Relaxed structures: TaMoO4

Biaxial strain was applied to a sheet of TaMoO4 in its plane. Positive strain is tensile. Only the atoms relaxed in the strained cells.

A sheet of TaMoO4, relaxed in PBEsol (GPAW):
6
Lattice="2.8776 0 0 0 4.9948 0 0 0 15.3925" pbc="T T F"
O 1.439 0.818 6.511
O 0 3.341 6.504
Ta 1.439 2.508 7.695
Mo 0 4.991 7.695
O 1.439 0.818 8.88
O 0 3.341 8.887

A sheet of TaMoO4, -1.5% biaxial strain in its plane, relaxed in PBEsol (GPAW):
6
Lattice="2.8347 0 0 0 4.9199 0 0 0 15.3925" pbc="T T F"
O 1.417 0.803 6.5
O 0 3.293 6.492
Ta 1.417 2.471 7.695
Mo 0 4.917 7.695
O 1.417 0.803 8.89
O 0 3.293 8.899

A sheet of TaMoO4, -0.75% biaxial strain in its plane, relaxed in PBEsol (GPAW):
6
Lattice="2.8563 0 0 0 4.9574 0 0 0 15.3925" pbc="T T F"
O 1.428 0.811 6.506
O 0 3.317 6.498
Ta 1.428 2.489 7.695
Mo 0 4.954 7.695
O 1.428 0.811 8.885
O 0 3.317 8.893

A sheet of TaMoO4, +0.75% biaxial strain in its plane, relaxed in PBEsol (GPAW):
6
Lattice="2.8994 0 0 0 5.0323 0 0 0 15.3925" pbc="T T F"
O 1.45 0.826 6.516
O 0 3.364 6.509
Ta 1.45 2.527 7.695
Mo 0 5.029 7.695
O 1.45 0.826 8.875
O 0 3.364 8.881

A sheet of TaMoO4, +1.5% biaxial strain in its plane, relaxed in PBEsol (GPAW):
6
Lattice="2.921 0 0 0 5.0698 0 0 0 15.3925" pbc="T T F"
O 1.461 0.834 6.52
O 0 3.388 6.514
Ta 1.461 2.545 7.695
Mo 0 5.066 7.695
O 1.461 0.834 8.87
O 0 3.388 8.876
